Relaxed structures: Pb6Zn2S3Se5

One point defect at a time was put into Pb6Zn2S3Se5: Pb-on-S antisite (next to 3 Pb); Se-on-S antisite (next to 3 Zn). The perfect cell has 32 atoms. Its lattice was held, and the atoms relaxed.

A neutral Pb-on-S antisite (next to 3 Pb) in Pb6Zn2S3Se5 (Pm), 32-atom cell, spin-polarized, relaxed in r2SCAN (VASP):
32
Lattice="0 8.3512 0 7.2086 -4.1756 -0.6155 -3.6506 0 -14.2955" pbc="T T T"
Se 1.166 -2.081 -12.873
Se 1.166 2.081 -12.873
S -2.455 0 -12.553
S -2.454 4.176 -12.549
Pb 3.736 -2.09 -11.624
Pb 3.736 2.09 -11.624
Pb 0.02 0 -11.284
Pb 0.037 4.176 -11.275
Se 2.657 4.176 -9.465
Se 2.708 0 -9.256
Se -0.94 2.108 -8.961
Se -0.94 6.243 -8.961
Pb 5.191 4.176 -7.938
Pb 5.229 0 -7.769
Pb 1.616 2.122 -7.657
Pb 1.616 6.229 -7.657
Se 4.213 -2.066 -5.528
Pb 0.603 0 -5.457
Se 4.213 2.066 -5.528
S 0.598 4.176 -5.111
Pb 3.092 4.176 -3.879
Pb 3.174 0 -3.741
Pb -0.434 2.172 -3.482
Pb -0.434 6.179 -3.482
S 5.771 4.176 -1.775
S 5.787 0 -1.733
Se 2.14 2.094 -1.452
Se 2.14 6.257 -1.452
Zn 4.706 -2.115 -0.985
Zn 4.706 2.115 -0.985
Zn 0.924 0 -0.55
Zn 0.943 4.176 -0.524

A neutral Pb-on-S antisite (next to 3 Pb) in Pb6Zn2S3Se5 (Pm), 32-atom cell, spin-polarized, relaxed in PBEsol (VASP):
32
Lattice="0 8.2849 0 7.1534 -4.1425 -0.6125 -3.6016 0 -13.9803" pbc="T T T"
Se 1.174 -2.06 -12.593
Se 1.174 2.06 -12.593
S -2.418 0 -12.257
S -2.416 4.142 -12.255
Pb 3.722 -2.07 -11.324
Pb 3.722 2.07 -11.324
Pb 0.046 0 -10.982
Pb 0.061 4.142 -10.992
Se 2.648 4.142 -9.275
Se 2.701 0 -9.072
Se -0.916 2.097 -8.784
Se -0.916 6.188 -8.784
Pb 5.143 4.142 -7.754
Pb 5.211 0 -7.583
Pb 1.628 2.116 -7.432
Pb 1.628 6.169 -7.432
Se 4.192 -2.053 -5.438
Pb 0.578 0 -5.351
Se 4.192 2.053 -5.438
S 0.607 4.142 -5.053
Pb 3.076 4.142 -3.775
Pb 3.148 0 -3.672
Pb -0.402 2.153 -3.413
Pb -0.402 6.132 -3.413
S 5.729 0 -1.76
S 5.719 4.142 -1.799
Se 2.118 2.079 -1.446
Se 2.118 6.206 -1.446
Zn 4.672 -2.095 -1.004
Zn 4.672 2.095 -1.004
Zn 0.901 0 -0.548
Zn 0.922 4.142 -0.53

A neutral Se-on-S antisite (next to 3 Zn) in Pb6Zn2S3Se5 (Pm), 32-atom cell, relaxed in r2SCAN (VASP):
32
Lattice="0 8.3512 0 7.2086 -4.1756 -0.6155 -3.6506 0 -14.2955" pbc="T T T"
Se 1.171 -2.08 -12.881
Se 1.171 2.08 -12.881
S -2.442 0 -12.524
S -2.459 4.176 -12.539
Pb 3.735 -2.086 -11.6
Pb 3.735 2.086 -11.6
Pb 0.049 0 -11.251
Pb 0.037 4.176 -11.285
Se 2.687 0 -9.233
Se 2.682 4.176 -9.233
Se -0.919 2.091 -8.951
Se -0.919 6.26 -8.951
Pb 5.231 4.176 -7.855
Pb 5.236 0 -7.843
Pb 1.612 2.091 -7.521
Pb 1.612 6.261 -7.521
Se 4.204 -2.088 -5.585
Se 4.204 2.088 -5.585
S 0.623 0 -5.193
S 0.619 4.176 -5.234
Pb 3.083 0 -3.895
Pb 3.079 4.176 -3.905
Pb -0.405 2.088 -3.625
Pb -0.405 6.263 -3.625
S 5.77 0 -1.813
Se 5.76 4.176 -1.85
Se 2.124 2.087 -1.476
Se 2.124 6.264 -1.476
Zn 4.658 -2.007 -0.998
Zn 4.658 2.007 -0.998
Zn 1 0 -0.525
Zn 0.918 4.176 -0.531

A neutral Se-on-S antisite (next to 3 Zn) in Pb6Zn2S3Se5 (Pm), 32-atom cell, relaxed in PBEsol (VASP):
32
Lattice="0 8.2849 0 7.1534 -4.1425 -0.6125 -3.6016 0 -13.9803" pbc="T T T"
Se 1.179 -2.063 -12.598
Se 1.179 2.063 -12.598
S -2.405 0 -12.224
S -2.426 4.142 -12.25
Pb 3.72 -2.067 -11.302
Pb 3.72 2.067 -11.302
Pb 0.071 0 -10.962
Pb 0.054 4.142 -10.999
Se 2.669 4.142 -9.054
Se 2.677 0 -9.046
Se -0.9 2.075 -8.766
Se -0.9 6.21 -8.766
Pb 5.203 4.142 -7.661
Pb 5.212 0 -7.645
Pb 1.609 2.075 -7.324
Pb 1.609 6.21 -7.324
Se 4.178 -2.072 -5.49
Se 4.178 2.072 -5.49
S 0.619 4.142 -5.158
S 0.621 0 -5.129
Pb 3.059 0 -3.802
Pb 3.061 4.142 -3.807
Pb -0.39 2.07 -3.542
Pb -0.39 6.215 -3.542
Se 5.721 4.142 -1.862
S 5.727 0 -1.847
Se 2.108 2.072 -1.48
Se 2.108 6.213 -1.48
Zn 4.63 -1.987 -1.011
Zn 4.63 1.987 -1.011
Zn 1 0 -0.517
Zn 0.901 4.142 -0.536
